Nb2Fe (I4/mcm)

The starting structure is a calculated one from the Alexandria database (agm002150413).

Method
We optimised the atoms and lattice with plane-wave r2SCAN in VASP, keeping the symmetry. We then ran the hybrid HSE06 (VASP) and AM05+SOC (VASP) on the result. For comparison we relaxed it with PBEsol (VASP).

Computing times, on virtual CPUs of a shared Intel Xeon server
Method | k-points | One run
r2SCAN (VASP) | 9×9×9 | not given
r2SCAN (GPAW) | 9×9×9 | 3.9 min on 8 CPUs
PBEsol (VASP) | 9×9×9 | not given
AM05+SOC (VASP) | 9×9×9 | not given
SCAN (GPAW) | 9×9×9 | 8.6 min on 4 CPUs
r2SCAN-L (VASP) | 9×9×9 | not given
HSE06 (VASP) | 8×8×8 | not given
RPA@PBEsol (VASP) | n/a | not given
PBEsol+DMFT (w2dynamics) | 12×12×12 | not given
One run is the wall time to compute the 6-atom cell from scratch, at fixed geometry with those k-points, plus any analysis of its bands, orbitals and charges, which differs between methods. HSE06 (VASP) takes its exact exchange from every second k-point along each axis. The RPA's time for a cell covers about twenty starts of its program, on the primitive cell and several k-meshes, which count as one run. DMFT's k-points and times are for primitive cells, which can have fewer atoms, and one run covers its bands and all the iterations of its loop.

The properties listed below are for a state with no moment on Fe. HSE06 tends to make a metal's bands too wide and its moments too large, so a GGA is often nearer to measurement. The density of states is a broadened average over interpolated bands, and can be 20% or more from the value at the Fermi level itself.

Structure
data_Nb2Fe
_symmetry_space_group_name_H-M 'I4/mcm'
_symmetry_Int_Tables_number 140
_cell_length_a 5.994
_cell_length_b 5.994
_cell_length_c 5.182
_cell_angle_alpha 90
_cell_angle_beta 90
_cell_angle_gamma 90
loop_
_atom_site_label
_atom_site_fract_x
_atom_site_fract_y
_atom_site_fract_z
Fe1 0 0 0.25
Nb1 0.3357 0.1643 0

Properties
Formation energy (eV/atom): r2SCAN gives 0.102, PBEsol gives −0.098
Volume per atom (Å³): r2SCAN gives 15.51, PBEsol gives 15.15
Density of states at E_F (states/eV per atom): r2SCAN gives 0.95, HSE06 gives 0.55, PBEsol gives 1.09, AM05+SOC gives 1.07

It has no band gap in r2SCAN, and the states at the Fermi level are mainly Fe d and Nb d. It has none in HSE06 either. Dynamical mean-field theory (PBEsol+DMFT in w2dynamics; U = 6.6 eV and J = 0.82 eV on Fe d; U = 3 eV and J = 0.48 eV on Nb d) describes the paramagnet at 600 K. Such results depend on U and J. The paramagnet is a Fermi liquid. It has a mass enhancement of 1.3 and no large unscreened d moment.

Stability
At 0 K, the machine-learned potential PET-OMat-S finds no imaginary vibration in a supercell of 48 atoms. In r2SCAN another structure, of space group I4/mmm, lies 44 meV/atom lower. The RPA's numerical error is about 5 meV per atom in a crystal with a clear gap and 15 in one without (40 in a magnetic metal), or at times three times that, so it doesn't resolve smaller differences. Its formation energies count from magnetic elements whose own energies can be 0.1 to 0.2 eV per atom off. In RPA@PBEsol (VASP), at the r2SCAN geometry and so with some strain energy, this crystal's formation energy from the elements is −0.021 eV/atom, and another structure, of space group I4/mmm, lies 44 meV/atom higher.